ZrVWSi6 (Fmm2)

ZrVWSi6 was built from NbVWSi6 (Fmm2; itself made from WSi2 by substitution) by replacing Nb by Zr.

Method
The geometry is from r2SCAN (our DFT code, 500 eV cutoff) under symmetry constraints. Values from PBEsol (our DFT code) follow a separate relaxation.

Computing times, on virtual CPUs of a shared AMD EPYC server
Method | k-points | One run
r2SCAN (our DFT code) | 8×8×8 | 1.7 min on 1 CPU
PBEsol (our DFT code) | 8×8×8 | 63 s on 1 CPU
r2SCAN-L (VASP) | 8×8×8 | not given
HSE06 (our DFT code) | 8×8×8 | 81 s on 8 CPUs
HSE12s (our DFT code) | 8×8×8 | 74 s on 8 CPUs
One run is the wall time to compute the 9-atom cell from scratch, at fixed geometry with those k-points, plus any analysis of its bands, orbitals and charges, which differs between methods.

The resistivity is only the part that phonons cause in a perfect, ordered crystal, by the Boltzmann equation with harmonic phonons and no thermal expansion. In tests, half of 74 compounds measured 1.1 to 2 times r2SCAN's value, or 1.2 to 2.1 times PBEsol's, in part from their defects. A quarter measured more, carbides often several times as much, and a few about a third less than was computed. Spin-orbit coupling is left out, and can matter with W: in tests with Ta, W, Re, Ir and Pt, leaving it out put the resistivity 4 to 36% low. The mean over directions is the inverse of the mean conductivity, and is near a polycrystal's value.

Structure
The crystal is orthorhombic (Fmm2). Its primitive cell in POSCAR format:
ZrVWSi6
1.0
2.3027 4.0387 0
-2.3027 4.0387 0
2.3027 0 6.8632
Si V Zr W
6 1 1 1
Direct
0.6681 0.6651 0.997
0.3349 0.3319 0.997
0.3395 0.9967 0.6571
0.0033 0.6605 0.6571
0.9927 0.339 0.3463
0.661 0.0073 0.3463
0.6655 0.3345 0.6689
0.001 0.999 0.9979
0.3338 0.6662 0.3324

Properties
Property | r2SCAN | PBEsol
Formation energy (eV/atom) | −0.279 | −0.435
Volume per atom (Å³) | 14.18 | 14.05
Resistivity from phonons at 300 K (mean over directions), in μΩ cm | 26.6 | 23.6
Bulk modulus (GPa) | n/a | 177

It has no band gap in r2SCAN, and the states at the Fermi level are mainly Si p, V d and Zr d. It has none in HSE06 or HSE12s either.

Stability
At 0 K, r2SCAN finds no imaginary vibration in a supercell of 576 atoms.